Crystal record: Ta2AlSn3 (Fmm2)

Ta2AlSn3 was derived from TaSn2 (I4/mcm) by replacing 25% of the Sn by Al in an ordered pattern.

Our DFT code relaxed the cell in r2SCAN, with our DFT code's soft PAW datasets, plane waves to 500 eV, Gaussian smearing of 0.1 eV. A copy was also relaxed with the hybrid HSE06 (our DFT code), PBEsol (our DFT code) and the machine-learned potential PET-OMat-S.

Computing times, on virtual CPUs of a shared AMD EPYC server
Method | k-points | One run
r2SCAN (our DFT code) | 9×9×9 | 2 min on 1 CPU
PBEsol (our DFT code) | 9×9×9 | 76 s on 1 CPU
r2SCAN-L (VASP) | 9×9×9 | not given
HSE06 (our DFT code) | 7×7×7 | 76 s on 6 CPUs
PET-OMat-S | n/a | under 1 s on 1 CPU
One run is the wall time to compute the 6-atom cell from scratch, at fixed geometry with those k-points, plus any analysis of its bands, orbitals and charges, which differs between methods.

HSE06 tends to make a metal's bands too wide and its moments too large, so a GGA is often nearer to measurement. The density of states is a broadened average over interpolated bands, and can be 20% or more from the value at the Fermi level itself.

The crystal is orthorhombic (Fmm2). Its primitive cell in extended XYZ format, in Å:
6
Lattice="-3.4295 3.4295 2.789 3.4295 -3.4295 2.789 3.4736 3.4736 -2.789" pbc="T T T"
Al 4.843 1.414 0
Sn -1.311 2.119 2.789
Sn 2.325 1.122 2.789
Sn 1.122 2.325 0
Ta 3.458 3.458 1.394
Ta 3.458 3.458 -1.395

At 0 K, r2SCAN finds no imaginary vibration at the zone centre. In r2SCAN it is unstable against its elements.

Property | r2SCAN | HSE06 | PBEsol | PET-OMat-S
Formation energy (eV/atom) | 0.094 | 0.035 | 0.021 | 0.073
Volume per atom (Å³) | 22.15 | 21.95 | 21.50 | 22.73
Bulk modulus (GPa) | n/a | 99 | 92 | 81
Density of states within 0.4 eV of E_F (states/eV per atom) | 0.47 | 0.40 | 0.55 | n/a
Shear modulus (GPa) | n/a | 56 | 49 | 41
Debye temperature from elasticity (K) | n/a | 288 | 269 | 250

It has no band gap in r2SCAN, and the states at the Fermi level are mainly Ta d and Sn p. It has none in HSE06 either.